Relaxed structures: LaSi2NbO8

One point defect at a time was put into LaSi2NbO8: Si vacancy (site 1 of 2); Si vacancy (site 2 of 2). The perfect cell has 36 atoms. Its lattice was held, and the atoms relaxed.

A neutral Si vacancy (site 1 of 2) in LaSi2NbO8 (I-4m2), 36-atom cell, spin-polarized, relaxed in PBEsol (VASP):
{"group": "C2", "cell": {"a": 9.722, "b": 9.722, "c": 10.211, "beta": 118.43}, "sites": [["La", "2a", 0, 0.1246, 0], ["La", "4c", 0.1427, 0.5759, 0.2898], ["Nb", "2b", 0, 0.3352, 0.5], ["Nb", "4c", 0.1285, 0.8494, 0.8144], ["O", "4c", 0.0282, 0.407, 0.7118], ["O", "4c", 0.037, 0.9929, 0.229], ["O", "4c", 0.0405, 0.757, 0.385], ["O", "4c", 0.085, 0.6915, 0.892], ["O", "4c", 0.1087, 0.1852, 0.4416], ["O", "4c", 0.1354, 0.9369, 0.628], ["O", "4c", 0.154, 0.3918, 0.1015], ["O", "4c", 0.1686, 0.5026, 0.5334], ["O", "4c", 0.1832, 0.1872, 0.907], ["O", "4c", 0.1844, 0.9284, 0.0327], ["O", "4c", 0.2207, 0.2819, 0.6906], ["O", "4c", 0.2245, 0.1875, 0.2418], ["Si", "2b", 0, 0.8418, 0.5], ["Si", "4c", 0.1789, 0.0937, 0.3511], ["Si", "4c", 0.1932, 0.3331, 0.8289]]}

A neutral Si vacancy (site 2 of 2) in LaSi2NbO8 (I-4m2), 36-atom cell, relaxed in PBEsol (VASP):
{"group": "C2", "cell": {"a": 9.722, "b": 9.722, "c": 10.211, "beta": 118.43}, "sites": [["La", "2a", 0, 0.5606, 0], ["La", "4c", 0.2001, 0.1111, 0.3389], ["Nb", "2b", 0, 0.3249, 0.5], ["Nb", "4c", 0.1553, 0.8322, 0.85], ["O", "4c", 0.0054, 0.8798, 0.6441], ["O", "4c", 0.0208, 0.9902, 0.8769], ["O", "4c", 0.0217, 0.2434, 0.7051], ["O", "4c", 0.0225, 0.6717, 0.2182], ["O", "4c", 0.108, 0.7771, 0.6429], ["O", "4c", 0.1231, 0.4813, 0.438], ["O", "4c", 0.1553, 0.1845, 0.0987], ["O", "4c", 0.1677, 0.4229, 0.9538], ["O", "4c", 0.1723, 0.7472, 0.046], ["O", "4c", 0.1772, 0.173, 0.5551], ["O", "4c", 0.1881, 0.409, 0.6917], ["O", "4c", 0.2157, 0.4782, 0.2225], ["Si", "2a", 0, 0.0867, 0], ["Si", "4c", 0.1719, 0.5744, 0.3289], ["Si", "4c", 0.1764, 0.3278, 0.8266]]}
